Relaxed structures: Sc2Ge2O7

Biaxial strain was applied to Sc2Ge2O7 in the (100) plane. Positive strain is tensile. The atoms and the rest of the lattice relaxed, so that the only stress is the imposed one.

Sc2Ge2O7 (C2/m), relaxed in MS1 (VASP):
{"group": "C2/m", "cell": {"a": 6.576, "b": 8.825, "c": 4.923, "beta": 102.83}, "sites": [["Ge", "4i", 0.2346, 0, 0.3995], ["O", "2c", 0, 0, 0.5], ["O", "4i", 0.0897, 0.5, 0.273], ["O", "8j", 0.2371, 0.165, 0.2025], ["Sc", "4g", 0, 0.3113, 0]]}

Sc2Ge2O7 (C2/m), -1.5% biaxial strain in the (100) plane, relaxed in HSE06 (our DFT code):
{"group": "C2/m", "cell": {"a": 6.624, "b": 8.589, "c": 4.849, "beta": 102.09}, "sites": [["Ge", "4i", 0.2368, 0, 0.4073], ["O", "2c", 0, 0, 0.5], ["O", "4i", 0.0883, 0.5, 0.268], ["O", "8j", 0.2399, 0.168, 0.2066], ["Sc", "4g", 0, 0.3076, 0]]}

Sc2Ge2O7 (C2/m), -1.5% biaxial strain in the (100) plane, relaxed in PBEsol (our DFT code):
{"group": "C2/m", "cell": {"a": 6.601, "b": 8.583, "c": 4.855, "beta": 101.86}, "sites": [["Ge", "4i", 0.2395, 0, 0.4072], ["O", "2c", 0, 0, 0.5], ["O", "4i", 0.0846, 0.5, 0.2663], ["O", "8j", 0.2409, 0.1701, 0.2068], ["Sc", "4g", 0, 0.3067, 0]]}

Sc2Ge2O7 (C2/m), -1.5% biaxial strain in the (100) plane, relaxed in MS1 (VASP):
{"group": "C2/m", "cell": {"a": 6.647, "b": 8.693, "c": 4.849, "beta": 101.51}, "sites": [["Ge", "4i", 0.2384, 0, 0.4107], ["O", "2c", 0, 0, 0.5], ["O", "4i", 0.0896, 0.5, 0.2662], ["O", "8j", 0.2409, 0.167, 0.2095], ["Sc", "4g", 0, 0.3063, 0]]}

Sc2Ge2O7 (C2/m), -0.75% biaxial strain in the (100) plane, relaxed in HSE06 (our DFT code):
{"group": "C2/m", "cell": {"a": 6.585, "b": 8.654, "c": 4.886, "beta": 102.44}, "sites": [["Ge", "4i", 0.2367, 0, 0.4047], ["O", "2c", 0, 0, 0.5], ["O", "4i", 0.0876, 0.5, 0.2698], ["O", "8j", 0.2386, 0.1671, 0.2047], ["Sc", "4g", 0, 0.3089, 0]]}

Sc2Ge2O7 (C2/m), -0.75% biaxial strain in the (100) plane, relaxed in PBEsol (our DFT code):
{"group": "C2/m", "cell": {"a": 6.558, "b": 8.649, "c": 4.892, "beta": 102.17}, "sites": [["Ge", "4i", 0.2396, 0, 0.4045], ["O", "2c", 0, 0, 0.5], ["O", "4i", 0.0837, 0.5, 0.2682], ["O", "8j", 0.2394, 0.1691, 0.2048], ["Sc", "4g", 0, 0.308, 0]]}

Sc2Ge2O7 (C2/m), -0.75% biaxial strain in the (100) plane, relaxed in r2SCAN (our DFT code):
{"group": "C2/m", "cell": {"a": 6.607, "b": 8.634, "c": 4.884, "beta": 102.36}, "sites": [["Ge", "4i", 0.2369, 0, 0.4062], ["O", "2c", 0, 0, 0.5], ["O", "4i", 0.088, 0.5, 0.2686], ["O", "8j", 0.2396, 0.1678, 0.2065], ["Sc", "4g", 0, 0.3081, 0]]}

Sc2Ge2O7 (C2/m), -0.75% biaxial strain in the (100) plane, relaxed in MS1 (VASP):
{"group": "C2/m", "cell": {"a": 6.613, "b": 8.759, "c": 4.886, "beta": 102.53}, "sites": [["Ge", "4i", 0.2344, 0, 0.4012], ["O", "2c", 0, 0, 0.5], ["O", "4i", 0.0907, 0.5, 0.2717], ["O", "8j", 0.2383, 0.1659, 0.2039], ["Sc", "4g", 0, 0.3101, 0]]}

Sc2Ge2O7 (C2/m), +0.75% biaxial strain in the (100) plane, relaxed in HSE06 (our DFT code):
{"group": "C2/m", "cell": {"a": 6.502, "b": 8.785, "c": 4.96, "beta": 103.0}, "sites": [["Ge", "4i", 0.2371, 0, 0.3999], ["O", "2c", 0, 0, 0.5], ["O", "4i", 0.0857, 0.5, 0.2734], ["O", "8j", 0.2359, 0.1654, 0.2012], ["Sc", "4g", 0, 0.3111, 0]]}

Sc2Ge2O7 (C2/m), +0.75% biaxial strain in the (100) plane, relaxed in PBEsol (our DFT code):
{"group": "C2/m", "cell": {"a": 6.468, "b": 8.779, "c": 4.966, "beta": 102.68}, "sites": [["Ge", "4i", 0.2403, 0, 0.3994], ["O", "2c", 0, 0, 0.5], ["O", "4i", 0.0813, 0.5, 0.272], ["O", "8j", 0.2363, 0.1675, 0.201], ["Sc", "4g", 0, 0.3103, 0]]}

Sc2Ge2O7 (C2/m), +0.75% biaxial strain in the (100) plane, relaxed in r2SCAN (our DFT code):
{"group": "C2/m", "cell": {"a": 6.526, "b": 8.765, "c": 4.958, "beta": 102.97}, "sites": [["Ge", "4i", 0.237, 0, 0.4013], ["O", "2c", 0, 0, 0.5], ["O", "4i", 0.0862, 0.5, 0.2722], ["O", "8j", 0.2368, 0.1661, 0.2028], ["Sc", "4g", 0, 0.3105, 0]]}

Sc2Ge2O7 (C2/m), +0.75% biaxial strain in the (100) plane, relaxed in MS1 (VASP):
{"group": "C2/m", "cell": {"a": 6.542, "b": 8.891, "c": 4.96, "beta": 103.12}, "sites": [["Ge", "4i", 0.2348, 0, 0.3985], ["O", "2c", 0, 0, 0.5], ["O", "4i", 0.0886, 0.5, 0.274], ["O", "8j", 0.2359, 0.1642, 0.2014], ["Sc", "4g", 0, 0.3123, 0]]}

Sc2Ge2O7 (C2/m), +1.5% biaxial strain in the (100) plane, relaxed in HSE06 (our DFT code):
{"group": "C2/m", "cell": {"a": 6.458, "b": 8.85, "c": 4.997, "beta": 103.2}, "sites": [["Ge", "4i", 0.2375, 0, 0.3977], ["O", "2c", 0, 0, 0.5], ["O", "4i", 0.0845, 0.5, 0.2751], ["O", "8j", 0.2345, 0.1647, 0.1995], ["Sc", "4g", 0, 0.312, 0]]}

Sc2Ge2O7 (C2/m), +1.5% biaxial strain in the (100) plane, relaxed in PBEsol (our DFT code):
{"group": "C2/m", "cell": {"a": 6.419, "b": 8.845, "c": 5.003, "beta": 102.84}, "sites": [["Ge", "4i", 0.2409, 0, 0.397], ["O", "2c", 0, 0, 0.5], ["O", "4i", 0.0798, 0.5, 0.2739], ["O", "8j", 0.2347, 0.1668, 0.1991], ["Sc", "4g", 0, 0.3112, 0]]}

Sc2Ge2O7 (C2/m), +1.5% biaxial strain in the (100) plane, relaxed in MS1 (VASP):
{"group": "C2/m", "cell": {"a": 6.497, "b": 8.957, "c": 4.997, "beta": 103.26}, "sites": [["Ge", "4i", 0.2358, 0, 0.3972], ["O", "2c", 0, 0, 0.5], ["O", "4i", 0.0871, 0.5, 0.2752], ["O", "8j", 0.2347, 0.1634, 0.2003], ["Sc", "4g", 0, 0.3129, 0]]}

Sc2Ge2O7 (C2/m), +1.5% biaxial strain in the (100) plane, other dimensions held, relaxed in HSE06 (our DFT code):
{"group": "C2/m", "cell": {"a": 6.549, "b": 8.85, "c": 4.997, "beta": 102.92}, "sites": [["Ge", "4i", 0.236, 0, 0.3996], ["O", "2c", 0, 0, 0.5], ["O", "4i", 0.0873, 0.5, 0.2746], ["O", "8j", 0.2351, 0.1642, 0.1996], ["Sc", "4g", 0, 0.3116, 0]]}

Sc2Ge2O7 (C2/m), +1.5% biaxial strain in the (100) plane, other dimensions held, relaxed in PBEsol (our DFT code):
{"group": "C2/m", "cell": {"a": 6.519, "b": 8.845, "c": 5.003, "beta": 102.63}, "sites": [["Ge", "4i", 0.239, 0, 0.399], ["O", "2c", 0, 0, 0.5], ["O", "4i", 0.0828, 0.5, 0.2734], ["O", "8j", 0.2354, 0.1661, 0.1988], ["Sc", "4g", 0, 0.3108, 0]]}

Sc2Ge2O7 (C2/m), +1.5% biaxial strain in the (100) plane, other dimensions held, relaxed in r2SCAN (our DFT code):
{"group": "C2/m", "cell": {"a": 6.573, "b": 8.83, "c": 4.995, "beta": 102.87}, "sites": [["Ge", "4i", 0.2359, 0, 0.401], ["O", "2c", 0, 0, 0.5], ["O", "4i", 0.0877, 0.5, 0.2735], ["O", "8j", 0.2358, 0.1648, 0.201], ["Sc", "4g", 0, 0.3111, 0]]}

Sc2Ge2O7 (C2/m), +1.5% biaxial strain in the (100) plane, other dimensions held, relaxed in MS1 (VASP):
{"group": "C2/m", "cell": {"a": 6.58, "b": 8.957, "c": 4.997, "beta": 103.0}, "sites": [["Ge", "4i", 0.235, 0, 0.3995], ["O", "2c", 0, 0, 0.5], ["O", "4i", 0.0892, 0.5, 0.2743], ["O", "8j", 0.2353, 0.163, 0.2005], ["Sc", "4g", 0, 0.3125, 0]]}
